Ir9Co2Zn6B5 (Pmm2)

The starting structure is that of Ir11Zn6B5 (Pmm2), with the Ir on one of its sites replaced by Co.

VASP relaxed the atoms and the lattice in PBE, with PBE PAW potentials (B, Co, Zn, Ir), a 520 eV cutoff, Gaussian smearing of 0.1 eV and 9×3×3 k-points along the computed cell's own vectors. The spins are collinear and spin–orbit coupling is left out, so no moment has an orbital part. An atom's moment is the part within a sphere round it, so the atoms' moments needn't add up to the cell's. In a test, a search of spin orders like the one below ended with antiparallel spins for three in four known antiferromagnets, and with parallel ones for seven in eight ferromagnets.

Computing times, on virtual CPUs of a shared Intel Xeon server
Method | k-points | Work | Runs | Total CPU time
PBE (VASP) | 9×3×3 | 1 cell of 22 atoms, relaxed | 4 | 2.7 h
A total includes any relaxation, mostly from another method's geometry, and further runs for band edges, spin states, other properties or references, whose cells and meshes can differ.

The PBE formation energy is against the pure elements, each relaxed by the same method, and has no fitted corrections. In a test on known compounds, such values lay typically 0.05 eV per atom from measured enthalpies, and over 0.18 in one case of ten. It doesn't show whether the crystal is stable against other compounds.

The crystal is orthorhombic (Pmm2). Its 22-atom cell in POSCAR format:
Ir9Co2Zn6B5
1.0
2.8671 0 0
0 11.2536 0
0 0 8.4522
B Co Zn Ir
5 2 6 9
Direct
0.5 0.2655 0.6822
0.5 0.2427 0.3143
0.5 0.7573 0.3143
0.5 0.7345 0.6822
0.5 0 0.8298
0 0.1163 0.2746
0 0.8837 0.2746
0.5 0.5 0.6463
0.5 0.5 0.3485
0.5 0.5 0.0083
0.5 0 0.4779
0.5 0.1971 0.0086
0.5 0.8029 0.0086
0 0.3118 0.496
0 0.6882 0.496
0 0.3544 0.8298
0 0.3465 0.1758
0 0.6535 0.1758
0 0.6456 0.8298
0 0.1201 0.7089
0 0.8799 0.7089
0 0 0.0169

Spin moments in μB, in the same order of atoms:
PBE: 0.00 −0.01 −0.01 0.00 0.00 0.22 0.22 0.00 0.00 0.00 −0.01 0.00 0.00 −0.01 −0.01 0.00 0.00 0.00 0.00 −0.01 −0.01 0.00

Net spin moment of the 22-atom cell: PBE gives 0.36 μB
Formation energy: PBE gives −0.215 eV/atom
Volume: PBE gives 12.40 Å³ per atom

In PBE the state given has parallel spins, and no gap or one of under 0.1 eV. Its spins started with sizes of 2.5 μB on Co. The crystal was first relaxed from a start with parallel spins, and one other pattern of signs was then tried at that geometry. The first state is the one given. The other had no atom with a moment of 0.1 μB or more, with a net moment of 0.00 μB for this cell, and lay 3 meV per atom of Co above it. So small a difference leaves the true order open. The relaxation kept the symmetry of the atoms and their starting spins. Any distortions of under 0.02 Å were then averaged out.